Crystal record: MoCr7 (I4/mmm)

This crystal was built from VCr7 (I4/mmm) by replacing V by Mo.

We optimised the atoms and lattice with plane-wave r2SCAN in our DFT code, keeping the symmetry. We then ran PBEsol+SOC (VASP) on the result. For comparison we relaxed it with the hybrid HSE06 (our DFT code) and PBEsol (our DFT code).

Computing times, on virtual CPUs of a shared AMD EPYC server
Method | k-points | One run
r2SCAN (our DFT code) | 10×10×10 | 51 s on 1 CPU
PBEsol (our DFT code) | 10×10×10 | 39 s on 1 CPU
PBEsol+SOC (VASP) | 10×10×10 | not given
r2SCAN-L (VASP) | 10×10×10 | not given
r2SCAN+rVV10 (our DFT code) | 10×10×10 | 48 s on 1 CPU
HSE03 (our DFT code) | 8×8×8 | 82 s on 8 CPUs
HSE06 (our DFT code) | 8×8×8 | 78 s on 8 CPUs
RPA@r2SCAN (VASP) | n/a | not given
One run is the wall time to compute the 8-atom cell from scratch, at fixed geometry with those k-points, plus any analysis of its bands, orbitals and charges, which differs between methods. The RPA's time for a cell covers about twenty starts of its program, on the primitive cell and several k-meshes, which count as one run.

The properties listed below are for a state with no moment on Cr. HSE06 tends to make a metal's bands too wide and its moments too large, so a GGA is often nearer to measurement. The density of states is a broadened average over interpolated bands, and can be 20% or more from the value at the Fermi level itself. A review of the runs doubts the formation energy from r2SCAN (our DFT code), r2SCAN+rVV10 (our DFT code) and HSE06 (our DFT code), as a missing or small moment may come from starting with too little spin, or none.

The crystal is tetragonal (I4/mmm). Its primitive cell in extended XYZ format, in Å:
8
Lattice="0 -4.0681 0 -4.0681 0 0 2.0341 -2.0341 -5.7598" pbc="T T T"
Mo 0 0 0
Cr -2.034 -2.034 0
Cr -2.034 -2.034 -2.867
Cr 0 -4.068 -2.893
Cr -2.034 -4.068 -4.283
Cr 0 -2.034 -1.477
Cr 0 -2.034 -4.283
Cr -2.034 -4.068 -1.477

Property | Method and value
Formation energy (eV/atom) | r2SCAN gives 0.277, HSE06 gives 0.957, PBEsol gives 0.047
Volume per atom (Å³) | r2SCAN gives 11.92, HSE06 gives 11.71, PBEsol gives 11.72
Bulk modulus (GPa) | PBEsol gives 278
Density of states at E_F (states/eV per atom) | r2SCAN gives 0.62, HSE06 gives 0.35, PBEsol gives 0.72, PBEsol+SOC gives 0.75
Shear modulus (GPa) | PBEsol gives 127
Debye temperature from elasticity (K) | PBEsol gives 577
Highest phonon at Γ (cm⁻¹) | r2SCAN gives 336, HSE06 gives 362, PBEsol gives 325

It has no band gap in r2SCAN, and the states at the Fermi level are mainly Cr d. It has none in HSE03 or HSE06 either.

At 0 K, r2SCAN finds no imaginary vibration at the zone centre. In r2SCAN it is unstable against its elements. The RPA's numerical error is about 5 meV per atom in a crystal with a clear gap and 15 in one without, or at times three times that, so it doesn't resolve smaller differences. Its formation energies count from magnetic elements whose own energies can be 0.1 to 0.2 eV per atom off. In RPA@r2SCAN (VASP), at the r2SCAN geometry, this crystal's formation energy from the elements is 0.035 eV/atom.